KNa2SbBr6 (P4/m)

KNa2SbBr6 was derived from LiAg2SbI6 (P4/m; itself made from CsSnI3 by substitution) by replacing Ag by Na, then replacing Li by K, then replacing I by Br.

How was it computed?
Structure relaxed by PBE in the program GPAW. Also run on that structure: r2SCAN+rVV10 (VASP). Relaxed separately: the machine-learned potential PET-MAD-S 1.6.

Computing times, on virtual CPUs of a shared server
Method | k-points | One run
PBE (GPAW) | 3×3×4 | 1.8 min on 2 CPUs
r2SCAN+rVV10 (VASP) | 3×3×4 | not given
PET-MAD-S 1.6 | n/a | under 1 s on 1 CPU
One run is the wall time to compute the 10-atom cell from scratch, at fixed geometry with those k-points, plus any analysis of its bands, orbitals and charges, which differs between methods.

A machine-learned potential finds that this structure, once disturbed, distorts and gains at least 102 meV per atom. The formation energy's elemental references include the Br2 molecule.

Where are the atoms?
The crystal is tetragonal (P4/m). Its primitive cell in POSCAR format:
KNa2SbBr6
1.0
8.0857 0 0
0 8.0857 0
0 0 5.799
K Na Sb Br
1 2 1 6
Direct
0 0 0.5
0 0.5 0
0.5 0 0
0.5 0.5 0.5
0.821 0.6261 0.5
0.6261 0.179 0.5
0.5 0.5 0
0 0 0
0.179 0.3739 0.5
0.3739 0.821 0.5

What does the calculation predict?
Property | PBE | PET-MAD-S 1.6 | r2SCAN+rVV10
Band gap (eV) | 0.78 | n/a | 0.91
Formation energy (eV/atom) | −1.179 | −1.340 | n/a
Volume per atom (Å³) | 37.91 | 36.00 | n/a
Harmonic-mean electron mass (m_e) | 0.190 | n/a | 0.192
Harmonic-mean hole mass (m_e) | n/a | n/a | 0.44
Highest TO phonon at Γ (cm⁻¹) | 256 | 281 | n/a

In PBE the gap is indirect; the valence edge is mainly Br p and Sb s; the conduction edge is mainly Sb p.

What is known of its stability?
At 0 K, PBE finds it unstable, with imaginary vibration at the zone centre (down to 107i cm⁻¹).